Relaxed structures: In3PSb2

In In3PSb2, one In atom in 12 (next to 1 P and 3 Sb) was replaced by Mg, Cd or Sn. All runs used one cell of 24 atoms, in which the atoms and the lattice relaxed.

Mg substituting for In (next to 1 P and 3 Sb) in In3PSb2 (P3m1), 1 in 12, relaxed in PBE (VASP):
{"group": "P3m1", "cell": {"a": 8.98, "c": 11.224}, "sites": [["In", "1b", "1/3", "2/3", 0.3531], ["In", "1c", "2/3", "1/3", 0.9929], ["In", "3d", 0.0081, 0.504, 0.6505], ["In", "3d", 0.167, 0.334, 0.9971], ["In", "3d", 0.3321, 0.166, 0.3513], ["Mg", "1a", 0, 0, 0.6329], ["P", "1a", 0, 0, 0.4107], ["P", "3d", 0.0003, 0.5001, 0.4193], ["Sb", "1b", "1/3", "2/3", 0.0964], ["Sb", "1c", "2/3", "1/3", 0.7404], ["Sb", "3d", 0.1603, 0.3206, 0.7454], ["Sb", "3d", 0.3354, 0.1677, 0.0944]]}

Cd substituting for In (next to 1 P and 3 Sb) in In3PSb2 (P3m1), 1 in 12, relaxed in PBE (VASP):
{"group": "P3m1", "cell": {"a": 8.996, "c": 11.231}, "sites": [["Cd", "1a", 0, 0, 0.6367], ["In", "1b", "1/3", "2/3", 0.3528], ["In", "1c", "2/3", "1/3", 0.9943], ["In", "3d", 0.0053, 0.5027, 0.6491], ["In", "3d", 0.1671, 0.3341, 0.998], ["In", "3d", 0.3321, 0.1661, 0.3507], ["P", "1a", 0, 0, 0.4108], ["P", "3d", 0.0001, 0.5, 0.4185], ["Sb", "1b", "1/3", "2/3", 0.0965], ["Sb", "1c", "2/3", "1/3", 0.7413], ["Sb", "3d", 0.1627, 0.3254, 0.7457], ["Sb", "3d", 0.3351, 0.1676, 0.0939]]}

Sn substituting for In (next to 1 P and 3 Sb) in In3PSb2 (P3m1), 1 in 12, relaxed in PBE (VASP):
{"group": "P3m1", "cell": {"a": 9.118, "c": 11.135}, "sites": [["In", "1b", "1/3", "2/3", 0.3512], ["In", "1c", "2/3", "1/3", 0.0032], ["In", "3d", 0.1658, 0.3316, 0.0012], ["In", "3d", 0.3356, 0.1678, 0.3547], ["In", "3d", 0.5029, 0.0057, 0.6429], ["P", "1a", 0, 0, 0.4177], ["P", "3d", 0, 0.5, 0.4123], ["Sb", "1b", "1/3", "2/3", 0.0902], ["Sb", "1c", "2/3", "1/3", 0.7451], ["Sb", "3d", 0.1695, 0.339, 0.7419], ["Sb", "3d", 0.3326, 0.1663, 0.0946], ["Sn", "1a", 0, 0, 0.6497]]}
